Relaxed structures: HfZr2Nb2N5

A uniaxial stress strained HfZr2Nb2N5 along [0001]. Positive strain is tensile. The atoms and the rest of the lattice relaxed, so that the only stress is the imposed one.

HfZr2Nb2N5 (R3m), unstable to distortion according to a learned potential, relaxed in r2SCAN:
{"group": "R3m", "cell": {"a": 3.186, "c": 38.951}, "sites": [["Hf", "3a", 0, 0, 0.7013], ["N", "3a", 0, 0, 0.0014], ["N", "3a", 0, 0, 0.2002], ["N", "3a", 0, 0, 0.3997], ["N", "3a", 0, 0, 0.5988], ["N", "3a", 0, 0, 0.7997], ["Nb", "3a", 0, 0, 0.1002], ["Nb", "3a", 0, 0, 0.8998], ["Zr", "3a", 0, 0, 0.2989], ["Zr", "3a", 0, 0, 0.4999]]}

HfZr2Nb2N5 (R3m), unstable to distortion according to a learned potential, relaxed in PBE:
{"group": "R3m", "cell": {"a": 3.194, "c": 39.057}, "sites": [["Hf", "3a", 0, 0, 0.2988], ["N", "3a", 0, 0, 0.2004], ["N", "3a", 0, 0, 0.4014], ["N", "3a", 0, 0, 0.5999], ["N", "3a", 0, 0, 0.7997], ["N", "3a", 0, 0, 0.9988], ["Nb", "3a", 0, 0, 0.1002], ["Nb", "3a", 0, 0, 0.8997], ["Zr", "3a", 0, 0, 0.5001], ["Zr", "3a", 0, 0, 0.7011]]}

HfZr2Nb2N5 (R3m), -1% uniaxial strain along [0001], relaxed in r2SCAN:
{"group": "R3m", "cell": {"a": 3.198, "c": 38.558}, "sites": [["Hf", "3a", 0, 0, 0.2985], ["N", "3a", 0, 0, 0.2003], ["N", "3a", 0, 0, 0.4011], ["N", "3a", 0, 0, 0.6002], ["N", "3a", 0, 0, 0.7998], ["N", "3a", 0, 0, 0.9987], ["Nb", "3a", 0, 0, 0.1001], ["Nb", "3a", 0, 0, 0.8998], ["Zr", "3a", 0, 0, 0.5002], ["Zr", "3a", 0, 0, 0.7013]]}

HfZr2Nb2N5 (R3m), -1% uniaxial strain along [0001], relaxed in PBE:
{"group": "R3m", "cell": {"a": 3.205, "c": 38.667}, "sites": [["Hf", "3a", 0, 0, 0.2987], ["N", "3a", 0, 0, 0.2004], ["N", "3a", 0, 0, 0.4013], ["N", "3a", 0, 0, 0.5998], ["N", "3a", 0, 0, 0.7997], ["N", "3a", 0, 0, 0.9988], ["Nb", "3a", 0, 0, 0.1002], ["Nb", "3a", 0, 0, 0.8997], ["Zr", "3a", 0, 0, 0.5002], ["Zr", "3a", 0, 0, 0.7012]]}

HfZr2Nb2N5 (R3m), -0.5% uniaxial strain along [0001], relaxed in r2SCAN:
{"group": "R3m", "cell": {"a": 3.192, "c": 38.753}, "sites": [["Hf", "3a", 0, 0, 0.2986], ["N", "3a", 0, 0, 0.2003], ["N", "3a", 0, 0, 0.4012], ["N", "3a", 0, 0, 0.6002], ["N", "3a", 0, 0, 0.7998], ["N", "3a", 0, 0, 0.9986], ["Nb", "3a", 0, 0, 0.1001], ["Nb", "3a", 0, 0, 0.8998], ["Zr", "3a", 0, 0, 0.5002], ["Zr", "3a", 0, 0, 0.7012]]}

HfZr2Nb2N5 (R3m), -0.5% uniaxial strain along [0001], relaxed in PBE:
{"group": "R3m", "cell": {"a": 3.199, "c": 38.862}, "sites": [["Hf", "3a", 0, 0, 0.2987], ["N", "3a", 0, 0, 0.2004], ["N", "3a", 0, 0, 0.4013], ["N", "3a", 0, 0, 0.5998], ["N", "3a", 0, 0, 0.7997], ["N", "3a", 0, 0, 0.9988], ["Nb", "3a", 0, 0, 0.1002], ["Nb", "3a", 0, 0, 0.8997], ["Zr", "3a", 0, 0, 0.5001], ["Zr", "3a", 0, 0, 0.7011]]}

HfZr2Nb2N5 (R3m), +0.5% uniaxial strain along [0001], relaxed in r2SCAN:
{"group": "R3m", "cell": {"a": 3.181, "c": 39.143}, "sites": [["Hf", "3a", 0, 0, 0.2988], ["N", "3a", 0, 0, 0.2003], ["N", "3a", 0, 0, 0.4012], ["N", "3a", 0, 0, 0.6003], ["N", "3a", 0, 0, 0.7998], ["N", "3a", 0, 0, 0.9985], ["Nb", "3a", 0, 0, 0.1002], ["Nb", "3a", 0, 0, 0.8998], ["Zr", "3a", 0, 0, 0.5001], ["Zr", "3a", 0, 0, 0.701]]}

HfZr2Nb2N5 (R3m), +0.5% uniaxial strain along [0001], relaxed in PBE:
{"group": "R3m", "cell": {"a": 3.189, "c": 39.252}, "sites": [["Hf", "3a", 0, 0, 0.7012], ["N", "3a", 0, 0, 0.0012], ["N", "3a", 0, 0, 0.2003], ["N", "3a", 0, 0, 0.4001], ["N", "3a", 0, 0, 0.5986], ["N", "3a", 0, 0, 0.7996], ["Nb", "3a", 0, 0, 0.1003], ["Nb", "3a", 0, 0, 0.8997], ["Zr", "3a", 0, 0, 0.299], ["Zr", "3a", 0, 0, 0.4999]]}

HfZr2Nb2N5 (R3m), +1% uniaxial strain along [0001], relaxed in r2SCAN:
{"group": "R3m", "cell": {"a": 3.176, "c": 39.337}, "sites": [["Hf", "3a", 0, 0, 0.2988], ["N", "3a", 0, 0, 0.2002], ["N", "3a", 0, 0, 0.4012], ["N", "3a", 0, 0, 0.6003], ["N", "3a", 0, 0, 0.7998], ["N", "3a", 0, 0, 0.9985], ["Nb", "3a", 0, 0, 0.1003], ["Nb", "3a", 0, 0, 0.8998], ["Zr", "3a", 0, 0, 0.5001], ["Zr", "3a", 0, 0, 0.7009]]}

HfZr2Nb2N5 (R3m), +1% uniaxial strain along [0001], relaxed in PBE:
{"group": "R3m", "cell": {"a": 3.183, "c": 39.448}, "sites": [["Hf", "3a", 0, 0, 0.2989], ["N", "3a", 0, 0, 0.2004], ["N", "3a", 0, 0, 0.4014], ["N", "3a", 0, 0, 0.5999], ["N", "3a", 0, 0, 0.7997], ["N", "3a", 0, 0, 0.9987], ["Nb", "3a", 0, 0, 0.1003], ["Nb", "3a", 0, 0, 0.8997], ["Zr", "3a", 0, 0, 0.5001], ["Zr", "3a", 0, 0, 0.701]]}

HfZr2Nb2N5 (R3m), +1% uniaxial strain along [0001], other dimensions held, relaxed in r2SCAN:
{"group": "R3m", "cell": {"a": 3.187, "c": 39.337}, "sites": [["Hf", "3a", 0, 0, 0.2988], ["N", "3a", 0, 0, 0.2002], ["N", "3a", 0, 0, 0.4012], ["N", "3a", 0, 0, 0.6004], ["N", "3a", 0, 0, 0.7998], ["N", "3a", 0, 0, 0.9985], ["Nb", "3a", 0, 0, 0.1002], ["Nb", "3a", 0, 0, 0.8998], ["Zr", "3a", 0, 0, 0.5001], ["Zr", "3a", 0, 0, 0.701]]}

HfZr2Nb2N5 (R3m), +1% uniaxial strain along [0001], other dimensions held, relaxed in PBE:
{"group": "R3m", "cell": {"a": 3.194, "c": 39.448}, "sites": [["Hf", "3a", 0, 0, 0.2989], ["N", "3a", 0, 0, 0.2004], ["N", "3a", 0, 0, 0.4014], ["N", "3a", 0, 0, 0.5999], ["N", "3a", 0, 0, 0.7997], ["N", "3a", 0, 0, 0.9987], ["Nb", "3a", 0, 0, 0.1003], ["Nb", "3a", 0, 0, 0.8997], ["Zr", "3a", 0, 0, 0.5001], ["Zr", "3a", 0, 0, 0.701]]}
